Relaxed structures: NbN

In NbN, every N atom was replaced by C, P or As. Each began in the structure of NbN, and the atoms and the lattice relaxed within its symmetry.

NbAs (Fm-3m), unstable to distortion according to a learned potential, relaxed in LDA (VASP):
{"group": "Fm-3m", "cell": {"a": 5.187}, "sites": [["As", "4a", 0, 0, 0], ["Nb", "4b", 0, 0, 0.5]]}
